Relaxed structures: YAg8

Films of YAg8 with (110) faces were cut to different thicknesses. Each has the bulk's composition, and bare surfaces. Indices refer to the conventional cell of the ordered crystal (I4/mmm). On the cubic axes of the simpler crystal in which Y and Ag aren't told apart, (110) is of the type {100}. The in-plane lattice was held at the bulk's, and all atoms relaxed.

YAg8 (I4/mmm), relaxed in PBEsol:
{"group": "I4/mmm", "cell": {"a": 8.751, "c": 4.206}, "sites": [["Ag", "8h", 0.172, 0.172, 0.5], ["Ag", "8i", 0, 0.3383, 0], ["Y", "2a", 0, 0, 0]]}

The (110) surface of YAg8 (I4/mmm), 6.2 Å film, relaxed in r2SCAN:
9
Lattice="4.2581 0 0 -2.129 6.2699 0 0 0 17.257" pbc="T T F"
Ag 0 0 6.492
Ag 2.129 2.123 6.553
Ag 0 4.147 6.553
Y 2.129 0 8.629
Ag 0 2.149 8.629
Ag 2.129 4.121 8.629
Ag 2.129 2.123 10.704
Ag 0 4.147 10.704
Ag 0 0 10.765

The (110) surface of YAg8 (I4/mmm), 6.2 Å film, relaxed in PBEsol:
9
Lattice="4.2058 0 0 -2.1029 6.1877 0 0 0 17.257" pbc="T T F"
Ag 0 0 6.517
Ag 2.103 2.097 6.583
Ag 0 4.09 6.583
Y 2.103 0 8.629
Ag 0 2.116 8.629
Ag 2.103 4.072 8.629
Ag 0 0 10.74
Ag 2.103 2.097 10.674
Ag 0 4.09 10.674

The (110) surface of YAg8 (I4/mmm), 12.4 Å film, relaxed in r2SCAN:
18
Lattice="4.2581 0 0 -2.129 6.2699 0 0 0 23.4448" pbc="T T F"
Ag 0 0 6.418
Ag 2.129 2.125 6.52
Ag 0 4.145 6.52
Y 2.129 0 8.565
Ag 0 2.155 8.592
Ag 2.129 4.115 8.592
Ag 0 0 10.73
Ag 2.129 2.118 10.709
Ag 0 4.152 10.709
Ag 2.129 0 12.715
Ag 0 2.118 12.736
Ag 2.129 4.152 12.736
Y 0 0 14.88
Ag 2.129 2.155 14.852
Ag 0 4.115 14.852
Ag 0 2.125 16.925
Ag 2.129 4.145 16.925
Ag 2.129 0 17.027

The (110) surface of YAg8 (I4/mmm), 12.4 Å film, relaxed in PBEsol:
18
Lattice="4.2058 0 0 -2.1029 6.1877 0 0 0 23.4448" pbc="T T F"
Ag 0 0 6.487
Ag 2.103 2.102 6.587
Ag 0 4.086 6.587
Y 2.103 0 8.601
Ag 0 2.12 8.634
Ag 2.103 4.067 8.634
Ag 0 0 10.741
Ag 2.103 2.089 10.719
Ag 0 4.099 10.719
Ag 2.103 0 12.704
Ag 0 2.089 12.726
Ag 2.103 4.099 12.726
Y 0 0 14.844
Ag 2.103 2.12 14.811
Ag 0 4.067 14.811
Ag 0 2.102 16.858
Ag 2.103 4.086 16.858
Ag 2.103 0 16.957

The (110) surface of YAg8 (I4/mmm), 18.6 Å film, relaxed in r2SCAN:
27
Lattice="4.2581 0 0 -2.129 6.2699 0 0 0 29.6326" pbc="T T F"
Ag 0 0 6.373
Ag 2.129 2.127 6.468
Ag 0 4.143 6.468
Y 2.129 0 8.511
Ag 0 2.156 8.543
Ag 2.129 4.114 8.543
Ag 0 0 10.687
Ag 2.129 2.119 10.656
Ag 0 4.151 10.656
Ag 2.129 0 12.646
Ag 0 2.121 12.687
Ag 2.129 4.149 12.687
Y 0 0 14.816
Ag 2.129 2.167 14.816
Ag 0 4.103 14.816
Ag 0 2.121 16.946
Ag 2.129 4.149 16.946
Ag 2.129 0 16.987
Ag 0 0 18.946
Ag 2.129 2.119 18.977
Ag 0 4.151 18.977
Y 2.129 0 21.121
Ag 0 2.156 21.089
Ag 2.129 4.114 21.089
Ag 2.129 2.127 23.164
Ag 0 4.143 23.164
Ag 0 0 23.26

The (110) surface of YAg8 (I4/mmm), 18.6 Å film, relaxed in PBEsol:
27
Lattice="4.2058 0 0 -2.1029 6.1877 0 0 0 29.6326" pbc="T T F"
Ag 0 0 6.483
Ag 2.103 2.103 6.578
Ag 0 4.084 6.578
Y 2.103 0 8.59
Ag 0 2.121 8.627
Ag 2.103 4.067 8.627
Ag 0 0 10.738
Ag 2.103 2.089 10.709
Ag 0 4.099 10.709
Ag 2.103 0 12.683
Ag 0 2.093 12.716
Ag 2.103 4.095 12.716
Y 0 0 14.816
Ag 2.103 2.131 14.816
Ag 0 4.057 14.816
Ag 2.103 0 16.95
Ag 0 2.093 16.916
Ag 2.103 4.095 16.916
Ag 0 0 18.895
Ag 2.103 2.089 18.924
Ag 0 4.099 18.924
Y 2.103 0 21.043
Ag 0 2.121 21.006
Ag 2.103 4.067 21.006
Ag 0 0 23.15
Ag 2.103 2.103 23.055
Ag 0 4.084 23.055
